Relaxed structures: Mn3SnN

In Mn3SnN, a fraction x of the Mn atoms was replaced by Ni. Every composition used one cell of 10 atoms with 6 of these sites, and the atoms and the lattice relaxed.

Mn3SnN (Pm-3m), spin-polarized, relaxed in r2SCAN:
{"group": "Pm-3m", "cell": {"a": 4.101}, "sites": [["Mn", "3c", 0, 0.5, 0.5], ["N", "1b", 0.5, 0.5, 0.5], ["Sn", "1a", 0, 0, 0]]}

Mn3SnN (Pm-3m), spin-polarized, relaxed in r2SCAN+rVV10:
{"group": "Pm-3m", "cell": {"a": 4.081}, "sites": [["Mn", "3c", 0, 0.5, 0.5], ["N", "1b", 0.5, 0.5, 0.5], ["Sn", "1a", 0, 0, 0]]}

Mn3SnN (Pm-3m), spin-polarized, relaxed in HSEsol (doubtful):
{"group": "Pm-3m", "cell": {"a": 4.281}, "sites": [["Mn", "3c", 0, 0.5, 0.5], ["N", "1b", 0.5, 0.5, 0.5], ["Sn", "1a", 0, 0, 0]]}

Mn3SnN (Pm-3m), spin-polarized, relaxed in HSE06 (doubtful):
{"group": "Pm-3m", "cell": {"a": 4.337}, "sites": [["Mn", "3c", 0, 0.5, 0.5], ["N", "1b", 0.5, 0.5, 0.5], ["Sn", "1a", 0, 0, 0]]}

Mn5NiSn2N2 (I4/mmm), spin-polarized, relaxed in PBEsol (doubtful):
{"group": "I4/mmm", "cell": {"a": 5.377, "c": 7.923}, "sites": [["Mn", "2a", 0, 0, 0], ["Mn", "8f", 0.25, 0.25, 0.25], ["N", "4e", 0, 0, 0.2476], ["Ni", "2b", 0, 0, 0.5], ["Sn", "4c", 0, 0.5, 0]]}

MnNi2SnN (P4/mmm), spin-polarized, relaxed in r2SCAN:
{"group": "P4/mmm", "cell": {"a": 3.907, "c": 3.941}, "sites": [["Mn", "1c", 0.5, 0.5, 0], ["N", "1d", 0.5, 0.5, 0.5], ["Ni", "2e", 0, 0.5, 0.5], ["Sn", "1a", 0, 0, 0]]}

MnNi2SnN (P4/mmm), spin-polarized, relaxed in PBEsol:
{"group": "P4/mmm", "cell": {"a": 3.859, "c": 3.857}, "sites": [["Mn", "1c", 0.5, 0.5, 0], ["N", "1d", 0.5, 0.5, 0.5], ["Ni", "2e", 0, 0.5, 0.5], ["Sn", "1a", 0, 0, 0]]}

MnNi2SnN (P4/mmm), spin-polarized, relaxed in r2SCAN+rVV10:
{"group": "P4/mmm", "cell": {"a": 3.889, "c": 3.929}, "sites": [["Mn", "1c", 0.5, 0.5, 0], ["N", "1d", 0.5, 0.5, 0.5], ["Ni", "2e", 0, 0.5, 0.5], ["Sn", "1a", 0, 0, 0]]}

MnNi2SnN (P4/mmm), spin-polarized, relaxed in HSEsol:
{"group": "P4/mmm", "cell": {"a": 3.896, "c": 3.912}, "sites": [["Mn", "1c", 0.5, 0.5, 0], ["N", "1d", 0.5, 0.5, 0.5], ["Ni", "2e", 0, 0.5, 0.5], ["Sn", "1a", 0, 0, 0]]}

MnNi5Sn2N2 (I4/mmm), spin-polarized, relaxed in PBEsol:
{"group": "I4/mmm", "cell": {"a": 5.477, "c": 7.661}, "sites": [["Mn", "2b", 0, 0, 0.5], ["N", "4e", 0, 0, 0.2485], ["Ni", "2a", 0, 0, 0], ["Ni", "8f", 0.25, 0.25, 0.25], ["Sn", "4c", 0, 0.5, 0]]}

MnNi5Sn2N2 (I4/mmm), spin-polarized, relaxed in HSE06:
{"group": "I4/mmm", "cell": {"a": 5.528, "c": 7.787}, "sites": [["Mn", "2b", 0, 0, 0.5], ["N", "4e", 0, 0, 0.2444], ["Ni", "2a", 0, 0, 0], ["Ni", "8f", 0.25, 0.25, 0.25], ["Sn", "4c", 0, 0.5, 0]]}

Ni3SnN (Pm-3m), relaxed in r2SCAN:
{"group": "Pm-3m", "cell": {"a": 3.867}, "sites": [["N", "1b", 0.5, 0.5, 0.5], ["Ni", "3c", 0, 0.5, 0.5], ["Sn", "1a", 0, 0, 0]]}

Ni3SnN (Pm-3m), relaxed in PBEsol:
{"group": "Pm-3m", "cell": {"a": 3.849}, "sites": [["N", "1b", 0.5, 0.5, 0.5], ["Ni", "3c", 0, 0.5, 0.5], ["Sn", "1a", 0, 0, 0]]}

Ni3SnN (Pm-3m), relaxed in r2SCAN+rVV10:
{"group": "Pm-3m", "cell": {"a": 3.854}, "sites": [["N", "1b", 0.5, 0.5, 0.5], ["Ni", "3c", 0, 0.5, 0.5], ["Sn", "1a", 0, 0, 0]]}

Ni3SnN (Pm-3m), relaxed in HSEsol:
{"group": "Pm-3m", "cell": {"a": 3.816}, "sites": [["N", "1b", 0.5, 0.5, 0.5], ["Ni", "3c", 0, 0.5, 0.5], ["Sn", "1a", 0, 0, 0]]}

Ni3SnN (Pm-3m), relaxed in HSE06:
{"group": "Pm-3m", "cell": {"a": 3.854}, "sites": [["N", "1b", 0.5, 0.5, 0.5], ["Ni", "3c", 0, 0.5, 0.5], ["Sn", "1a", 0, 0, 0]]}
